Relaxed structures: Ti2WTa2C5

One point defect at a time was put into Ti2WTa2C5: Ti vacancy; Ta vacancy. The perfect cell has 40 atoms. Its lattice was held, and the atoms relaxed.

Ti2WTa2C5 (R-3m), relaxed in r2SCAN:
{"group": "R-3m", "cell": {"a": 3.105, "c": 37.96}, "sites": [["C", "3a", 0, 0, 0], ["C", "6c", 0, 0, 0.1993], ["C", "6c", 0, 0, 0.4016], ["Ta", "6c", 0, 0, 0.2992], ["Ti", "6c", 0, 0, 0.1014], ["W", "3b", 0, 0, 0.5]]}

Ti2WTa2C5 (R-3m), relaxed in PBEsol:
{"group": "R-3m", "cell": {"a": 3.086, "c": 37.725}, "sites": [["C", "3a", 0, 0, 0], ["C", "6c", 0, 0, 0.1994], ["C", "6c", 0, 0, 0.4018], ["Ta", "6c", 0, 0, 0.2991], ["Ti", "6c", 0, 0, 0.1014], ["W", "3b", 0, 0, 0.5]]}

Ti2WTa2C5 (R-3m), relaxed in r2SCAN+SOC:
{"group": "R-3m", "cell": {"a": 3.103, "c": 37.956}, "sites": [["C", "3a", 0, 0, 0], ["C", "6c", 0, 0, 0.1993], ["C", "6c", 0, 0, 0.4015], ["Ta", "6c", 0, 0, 0.2993], ["Ti", "6c", 0, 0, 0.1014], ["W", "3b", 0, 0, 0.5]]}

A neutral Ti vacancy in Ti2WTa2C5 (R-3m), 40-atom cell, relaxed in r2SCAN:
{"group": "R3m", "cell": {"a": 6.209, "c": 37.96}, "sites": [["C", "3a", 0, 0, 0.0986], ["C", "3a", 0, 0, 0.3007], ["C", "3a", 0, 0, 0.5005], ["C", "3a", 0, 0, 0.6992], ["C", "3a", 0, 0, 0.902], ["C", "9b", 0.0004, 0.5002, 0.0984], ["C", "9b", 0.0019, 0.501, 0.5001], ["C", "9b", 0.0076, 0.5038, 0.9001], ["C", "9b", 0.1671, 0.3342, 0.0323], ["C", "9b", 0.1682, 0.3364, 0.6343], ["Ta", "3a", 0, 0, 0.2003], ["Ta", "3a", 0, 0, 0.7995], ["Ta", "9b", 0.0054, 0.5027, 0.203], ["Ta", "9b", 0.1672, 0.3345, 0.132], ["Ti", "3a", 0, 0, 0.3969], ["Ti", "9b", 0.0005, 0.5003, 0.602], ["Ti", "9b", 0.0022, 0.5011, 0.3993], ["W", "3a", 0, 0, 0.0032], ["W", "9b", 0.1741, 0.3483, 0.3311]]}

A neutral Ti vacancy in Ti2WTa2C5 (R-3m), 40-atom cell, relaxed in PBEsol:
{"group": "R3m", "cell": {"a": 6.173, "c": 37.725}, "sites": [["C", "3a", 0, 0, 0.0983], ["C", "3a", 0, 0, 0.3006], ["C", "3a", 0, 0, 0.5005], ["C", "3a", 0, 0, 0.6992], ["C", "3a", 0, 0, 0.9022], ["C", "9b", 0.0004, 0.5002, 0.0982], ["C", "9b", 0.0016, 0.5008, 0.5002], ["C", "9b", 0.0063, 0.5032, 0.9007], ["C", "9b", 0.1673, 0.3345, 0.0324], ["C", "9b", 0.1674, 0.3349, 0.6341], ["Ta", "3a", 0, 0, 0.2003], ["Ta", "3a", 0, 0, 0.7994], ["Ta", "9b", 0.0047, 0.5023, 0.2028], ["Ta", "9b", 0.1671, 0.3342, 0.132], ["Ti", "3a", 0, 0, 0.3974], ["Ti", "9b", 0, 0.5, 0.6017], ["Ti", "9b", 0.0014, 0.5007, 0.3991], ["W", "3a", 0, 0, 0.0025], ["W", "9b", 0.1723, 0.3447, 0.3315]]}

A neutral Ti vacancy in Ti2WTa2C5 (R-3m), 40-atom cell, relaxed in r2SCAN+SOC:
{"group": "R3m", "cell": {"a": 6.207, "c": 37.956}, "sites": [["C", "3a", 0, 0, 0.1992], ["C", "3a", 0, 0, 0.4014], ["C", "3a", 0, 0, 0.5981], ["C", "3a", 0, 0, 0.8007], ["C", "3a", 0, 0, 0.9995], ["C", "9b", 0.0008, 0.5004, 0.801], ["C", "9b", 0.0031, 0.5016, 0.1991], ["C", "9b", 0.1669, 0.3337, 0.7349], ["C", "9b", 0.1676, 0.3353, 0.3332], ["C", "9b", 0.1705, 0.3409, 0.9332], ["Ta", "3a", 0, 0, 0.2997], ["Ta", "3a", 0, 0, 0.7004], ["Ta", "9b", 0.0011, 0.5006, 0.7013], ["Ta", "9b", 0.1694, 0.3388, 0.6304], ["Ti", "3a", 0, 0, 0.1031], ["Ti", "9b", 0.1669, 0.3339, 0.2314], ["Ti", "9b", 0.1678, 0.3356, 0.4341], ["W", "3a", 0, 0, 0.4968], ["W", "9b", 0.0154, 0.5077, 0.5022]]}

A neutral Ta vacancy in Ti2WTa2C5 (R-3m), 40-atom cell, relaxed in r2SCAN:
{"group": "R3m", "cell": {"a": 6.209, "c": 37.96}, "sites": [["C", "3a", 0, 0, 0.0005], ["C", "3a", 0, 0, 0.1983], ["C", "3a", 0, 0, 0.4012], ["C", "3a", 0, 0, 0.5992], ["C", "3a", 0, 0, 0.7981], ["C", "9b", 0.001, 0.5005, 0.1999], ["C", "9b", 0.0011, 0.5006, 0.5986], ["C", "9b", 0.0077, 0.5039, 0.9991], ["C", "9b", 0.1677, 0.3354, 0.1347], ["C", "9b", 0.1722, 0.3443, 0.7355], ["Ta", "3a", 0, 0, 0.297], ["Ta", "9b", 0.0026, 0.5013, 0.7014], ["Ta", "9b", 0.0063, 0.5031, 0.3008], ["Ti", "3a", 0, 0, 0.1032], ["Ti", "3a", 0, 0, 0.8998], ["Ti", "9b", 0.1679, 0.3358, 0.2312], ["Ti", "9b", 0.1709, 0.3417, 0.4326], ["W", "3a", 0, 0, 0.4991], ["W", "9b", 0.0219, 0.5109, 0.5005]]}

A neutral Ta vacancy in Ti2WTa2C5 (R-3m), 40-atom cell, relaxed in PBEsol:
{"group": "R3m", "cell": {"a": 6.173, "c": 37.725}, "sites": [["C", "3a", 0, 0, 0.0004], ["C", "3a", 0, 0, 0.1984], ["C", "3a", 0, 0, 0.4015], ["C", "3a", 0, 0, 0.5988], ["C", "3a", 0, 0, 0.7987], ["C", "9b", 0.0003, 0.5002, 0.1999], ["C", "9b", 0.0009, 0.5004, 0.5984], ["C", "9b", 0.0057, 0.5029, 0.9995], ["C", "9b", 0.1673, 0.3347, 0.1343], ["C", "9b", 0.171, 0.342, 0.7355], ["Ta", "3a", 0, 0, 0.2972], ["Ta", "9b", 0.0019, 0.501, 0.7013], ["Ta", "9b", 0.0051, 0.5026, 0.3005], ["Ti", "3a", 0, 0, 0.1028], ["Ti", "3a", 0, 0, 0.8994], ["Ti", "9b", 0.1679, 0.3359, 0.2315], ["Ti", "9b", 0.1701, 0.3403, 0.4329], ["W", "3a", 0, 0, 0.4996], ["W", "9b", 0.0155, 0.5078, 0.5003]]}

A neutral Ta vacancy in Ti2WTa2C5 (R-3m), 40-atom cell, relaxed in r2SCAN+SOC:
{"group": "R3m", "cell": {"a": 6.207, "c": 37.956}, "sites": [["C", "3a", 0, 0, 0.202], ["C", "3a", 0, 0, 0.4007], ["C", "3a", 0, 0, 0.5989], ["C", "3a", 0, 0, 0.8018], ["C", "3a", 0, 0, 0.9995], ["C", "9b", 0.0021, 0.501, 0.1986], ["C", "9b", 0.011, 0.5055, 0.5979], ["C", "9b", 0.1672, 0.3344, 0.7347], ["C", "9b", 0.1672, 0.3344, 0.1333], ["C", "9b", 0.1705, 0.3409, 0.3342], ["Ta", "3a", 0, 0, 0.703], ["Ta", "9b", 0.168, 0.336, 0.6319], ["Ta", "9b", 0.1698, 0.3396, 0.0325], ["Ti", "3a", 0, 0, 0.1002], ["Ti", "3a", 0, 0, 0.8967], ["Ti", "9b", 0.0024, 0.5012, 0.1022], ["Ti", "9b", 0.0084, 0.5042, 0.9008], ["W", "3a", 0, 0, 0.501], ["W", "9b", 0.1781, 0.3563, 0.8329]]}
